Computed properties of Sc5BiTe4 (Immm)

This crystal was built from Sc5AsS4 (Immm) by replacing S by Te, then replacing As by Bi.

r2SCAN: meta-GGA DFT (our DFT code), gave the structure
HSE06: hybrid DFT (our DFT code), relaxed for itself
PBEsol: plane-wave DFT (our DFT code), relaxed for itself

Computing times, on virtual CPUs of a shared AMD EPYC server
Method | k-points | One run
r2SCAN (our DFT code) | 7×7×7 | 2 min on 1 CPU
r2SCAN (VASP) | 7×7×7 | not given
PBEsol (our DFT code) | 7×7×7 | 62 s on 1 CPU
SCAN+rVV10 (VASP) | 7×7×7 | not given
r2SCAN+D3(BJ) (our DFT code) | 7×7×7 | 64 s on 2 CPUs
HSE06 (our DFT code) | 7×7×7 | 49 s on 16 CPUs
One run is the wall time to compute the 10-atom cell from scratch, at fixed geometry with those k-points, plus any analysis of its bands, orbitals and charges, which differs between methods.

HSE06 tends to make a metal's bands too wide and its moments too large, so a GGA is often nearer to measurement. The density of states is a broadened average over interpolated bands, and can be 20% or more from the value at the Fermi level itself.

The crystal is orthorhombic (Immm). Its primitive cell in JSON:
{"lattice_angstrom": [[-4.1777, 0.0, 0.0], [0.0, 5.916, 0.0], [2.0888, -2.958, -10.4453]], "species": ["Te", "Te", "Te", "Te", "Sc", "Sc", "Sc", "Sc", "Sc", "Bi"], "fractional": [[0.3996, 0.8996, 0.7991], [0.6004, 0.1004, 0.2009], [0.2004, 0.7004, 0.4009], [0.7996, 0.2996, 0.5991], [0.0, 0.0, 0.0], [0.7996, 0.7996, 0.5991], [0.2004, 0.2004, 0.4009], [0.6007, 0.6007, 0.2015], [0.3993, 0.3993, 0.7985], [0.0, 0.5, 0.0]]}

Formation energy (eV/atom): r2SCAN gives −1.206, HSE06 gives −1.169, PBEsol gives −1.083
Volume per atom (Å³): r2SCAN gives 25.82, HSE06 gives 25.41, PBEsol gives 24.78
Density of states at E_F (states/eV per atom): r2SCAN gives 0.68, HSE06 gives 0.52, PBEsol gives 0.64
Highest phonon at Γ (cm⁻¹): PBEsol gives 219

It has no band gap in r2SCAN, and the states at the Fermi level are mainly Sc d. It has none in HSE06 either. BLYP in the program VASP disagrees on the density of states at E_F, giving 0.88 states/eV per atom.

At 0 K, PBEsol finds it unstable, with imaginary vibration at the zone centre (down to 26i cm⁻¹).